Relaxed structures: Mo2SSe3

Hydrostatic pressure was applied to Mo2SSe3. The atoms and the lattice relaxed at each pressure.

Mo2SSe3 (Cm), relaxed in vdW-DF2 (VASP):
{"group": "Cm", "cell": {"a": 12.168, "b": 6.786, "c": 8.998, "beta": 131.09}, "sites": [["Mo", "2a", 0.4646, 0.5, 0.9908], ["Mo", "2a", 0.4691, 0, 0.994], ["Mo", "4b", 0.2862, 0.2543, 0.0143], ["S", "2a", 0.0762, 0.5, 0.8174], ["S", "2a", 0.458, 0.5, 0.2588], ["Se", "2a", 0.063, 0, 0.7906], ["Se", "2a", 0.4666, 0, 0.2809], ["Se", "4b", 0.1945, 0.2492, 0.2232], ["Se", "4b", 0.2845, 0.2486, 0.7223]]}

Mo2SSe3 (Cm), at 0.5 GPa, relaxed in r2SCAN+rVV10 (VASP):
{"group": "Cm", "cell": {"a": 11.76, "b": 6.513, "c": 8.633, "beta": 131.81}, "sites": [["Mo", "2a", 0.4659, 0.5, 0.9914], ["Mo", "2a", 0.4699, 0, 0.9943], ["Mo", "4b", 0.2857, 0.2536, 0.0142], ["S", "2a", 0.0704, 0.5, 0.8098], ["S", "2a", 0.4633, 0.5, 0.2673], ["Se", "2a", 0.0578, 0, 0.7841], ["Se", "2a", 0.4715, 0, 0.2887], ["Se", "4b", 0.1993, 0.2492, 0.2286], ["Se", "4b", 0.2797, 0.2486, 0.7154]]}

Mo2SSe3 (Cm), at 0.5 GPa, relaxed in rev-vdW-DF2 (VASP):
{"group": "Cm", "cell": {"a": 11.788, "b": 6.499, "c": 8.559, "beta": 132.25}, "sites": [["Mo", "2a", 0.4663, 0.5, 0.9916], ["Mo", "2a", 0.4702, 0, 0.9945], ["Mo", "4b", 0.2853, 0.2538, 0.014], ["S", "2a", 0.0681, 0.5, 0.8063], ["S", "2a", 0.4659, 0.5, 0.2728], ["Se", "2a", 0.0551, 0, 0.7789], ["Se", "2a", 0.4741, 0, 0.2951], ["Se", "4b", 0.2022, 0.2492, 0.2337], ["Se", "4b", 0.2767, 0.2485, 0.7088]]}

Mo2SSe3 (Cm), at 0.5 GPa, relaxed in vdW-DF2 (VASP):
{"group": "Cm", "cell": {"a": 12.154, "b": 6.773, "c": 8.926, "beta": 131.53}, "sites": [["Mo", "2a", 0.0307, 0, 0.0058], ["Mo", "2a", 0.0353, 0.5, 0.0092], ["Mo", "4b", 0.2139, 0.2543, 0.9858], ["S", "2a", 0.0402, 0.5, 0.7377], ["S", "2a", 0.4256, 0.5, 0.1858], ["Se", "2a", 0.0317, 0, 0.7155], ["Se", "2a", 0.439, 0, 0.2128], ["Se", "4b", 0.2173, 0.2485, 0.2814], ["Se", "4b", 0.3034, 0.2492, 0.7735]]}

Mo2SSe3 (Cm), at 1 GPa, relaxed in r2SCAN+rVV10 (VASP):
{"group": "Cm", "cell": {"a": 11.751, "b": 6.506, "c": 8.582, "beta": 132.19}, "sites": [["Mo", "2a", 0.0299, 0, 0.0053], ["Mo", "2a", 0.034, 0.5, 0.0085], ["Mo", "4b", 0.2145, 0.2536, 0.986], ["S", "2a", 0.0353, 0.5, 0.73], ["S", "2a", 0.4313, 0.5, 0.1928], ["Se", "2a", 0.0271, 0, 0.7083], ["Se", "2a", 0.4439, 0, 0.2188], ["Se", "4b", 0.2218, 0.2485, 0.2875], ["Se", "4b", 0.2989, 0.2492, 0.7686]]}

Mo2SSe3 (Cm), at 1 GPa, relaxed in rev-vdW-DF2 (VASP):
{"group": "Cm", "cell": {"a": 11.785, "b": 6.494, "c": 8.503, "beta": 132.69}, "sites": [["Mo", "2a", 0.4665, 0.5, 0.9918], ["Mo", "2a", 0.4705, 0, 0.995], ["Mo", "4b", 0.2851, 0.2539, 0.0136], ["S", "2a", 0.0665, 0.5, 0.8035], ["S", "2a", 0.4675, 0.5, 0.276], ["Se", "2a", 0.0533, 0, 0.7757], ["Se", "2a", 0.4754, 0, 0.2984], ["Se", "4b", 0.204, 0.2492, 0.2367], ["Se", "4b", 0.2751, 0.2484, 0.7056]]}

Mo2SSe3 (Cm), at 1 GPa, relaxed in vdW-DF2 (VASP):
{"group": "Cm", "cell": {"a": 12.139, "b": 6.762, "c": 8.874, "beta": 131.93}, "sites": [["Mo", "2a", 0.4649, 0.5, 0.9909], ["Mo", "2a", 0.4696, 0, 0.9945], ["Mo", "4b", 0.2859, 0.2543, 0.0141], ["S", "2a", 0.0727, 0.5, 0.8116], ["S", "2a", 0.4614, 0.5, 0.2651], ["Se", "2a", 0.0591, 0, 0.7842], ["Se", "2a", 0.4698, 0, 0.2875], ["Se", "4b", 0.1984, 0.2492, 0.2294], ["Se", "4b", 0.281, 0.2484, 0.7157]]}

Mo2SSe3 (Cm), at 1.5 GPa, relaxed in r2SCAN+rVV10 (VASP):
{"group": "Cm", "cell": {"a": 11.744, "b": 6.499, "c": 8.534, "beta": 132.52}, "sites": [["Mo", "2a", 0.4662, 0.5, 0.9915], ["Mo", "2a", 0.4703, 0, 0.9949], ["Mo", "4b", 0.2853, 0.2536, 0.0139], ["S", "2a", 0.0674, 0.5, 0.8049], ["S", "2a", 0.4661, 0.5, 0.2726], ["Se", "2a", 0.0546, 0, 0.7785], ["Se", "2a", 0.4741, 0, 0.2944], ["Se", "4b", 0.2026, 0.2492, 0.2338], ["Se", "4b", 0.2768, 0.2484, 0.7098]]}

Mo2SSe3 (Cm), at 1.5 GPa, relaxed in rev-vdW-DF2 (VASP):
{"group": "Cm", "cell": {"a": 11.78, "b": 6.49, "c": 8.456, "beta": 133.07}, "sites": [["Mo", "2a", 0.0292, 0, 0.0046], ["Mo", "2a", 0.0333, 0.5, 0.0079], ["Mo", "4b", 0.2152, 0.2539, 0.9867], ["S", "2a", 0.0312, 0.5, 0.7215], ["S", "2a", 0.4351, 0.5, 0.1989], ["Se", "2a", 0.0234, 0, 0.6989], ["Se", "2a", 0.4484, 0, 0.227], ["Se", "4b", 0.2262, 0.2483, 0.2971], ["Se", "4b", 0.2943, 0.2491, 0.7607]]}

Mo2SSe3 (Cm), at 1.5 GPa, relaxed in vdW-DF2 (VASP):
{"group": "Cm", "cell": {"a": 12.125, "b": 6.75, "c": 8.823, "beta": 132.23}, "sites": [["Mo", "2a", 0.465, 0.5, 0.991], ["Mo", "2a", 0.4698, 0, 0.9948], ["Mo", "4b", 0.2857, 0.2542, 0.0139], ["S", "2a", 0.0713, 0.5, 0.8093], ["S", "2a", 0.4626, 0.5, 0.2675], ["Se", "2a", 0.0576, 0, 0.7815], ["Se", "2a", 0.4709, 0, 0.2902], ["Se", "4b", 0.1999, 0.2492, 0.2318], ["Se", "4b", 0.2798, 0.2483, 0.7132]]}
